Relaxed structures: LaYAl2O6

In LaYAl2O6, one Y atom in 4 was replaced by Zr or Ba. All runs used one cell of 40 atoms, in which the atoms and the lattice relaxed.

Ba substituting for Y in LaYAl2O6 (R32), 1 in 4, relaxed in PBE (VASP):
{"group": "R32", "cell": {"a": 10.787, "c": 13.088}, "sites": [["Al", "6c", 0, 0, 0.2475], ["Al", "18f", 0.0035, 0.5021, 0.7491], ["Ba", "3b", 0, 0, 0.5], ["La", "3a", 0, 0, 0], ["La", "9d", 0, 0.5001, 0], ["O", "9d", 0, 0.2707, 0], ["O", "9d", 0, 0.7748, 0], ["O", "9e", 0, 0.2399, 0.5], ["O", "9e", 0, 0.7176, 0.5], ["O", "18f", 0.0504, 0.1641, 0.1646], ["O", "18f", 0.0645, 0.891, 0.6735], ["Y", "9e", 0, 0.4939, 0.5]]}
